ScMnSe3 (C2/m)

ScMnSe3 was modelled from BiMnS3 (C2/m; itself made from MnPS3 by substitution) by replacing S by Se, then replacing Bi by Sc.

We optimised the atoms and lattice with plane-wave rev-vdW-DF2 in VASP, keeping the symmetry.

Computing times, on virtual CPUs of a shared Intel Xeon server
Method | k-points | One run
rev-vdW-DF2 (VASP) | 4×4×4 | 2.6 min on 8 CPUs
HSE06 (VASP) | 3×3×2 | 8.5 min on 16 CPUs
One run is the wall time to compute the 10-atom cell from scratch, at fixed geometry with those k-points, plus any analysis of its bands, orbitals and charges, which differs between methods.

A machine-learned potential finds that this structure, once disturbed, distorts and gains at least 151 meV per atom. The formation energy's elemental references include antiferromagnetic fcc Mn. Bulk ScMnSe3 was computed with one antiparallel order, which can lower its symmetry. At its relaxed geometry under rev-vdW-DF2, the parallel order ends within 15 meV per magnetic atom, so the true order is left open.

Property | rev-vdW-DF2
Formation energy (eV/atom) | −0.815
Volume per atom (Å³) | 23.23

It has no band gap in rev-vdW-DF2.

data_ScMnSe3
_symmetry_space_group_name_H-M 'C2/m'
_symmetry_Int_Tables_number 12
_cell_length_a 6.455
_cell_length_b 12.101
_cell_length_c 6.28
_cell_angle_alpha 90
_cell_angle_beta 108.72
_cell_angle_gamma 90
loop_
_atom_site_label
_atom_site_fract_x
_atom_site_fract_y
_atom_site_fract_z
Se1 0.2852 0.1957 0.2529
Se2 0.7392 0 0.2337
Mn1 0 0.3222 0
Sc1 0.1646 0 0.3243

Sc has 4 Se at 2.58 to 2.64 Å; Mn has 6 Se at 2.43 to 2.78 Å.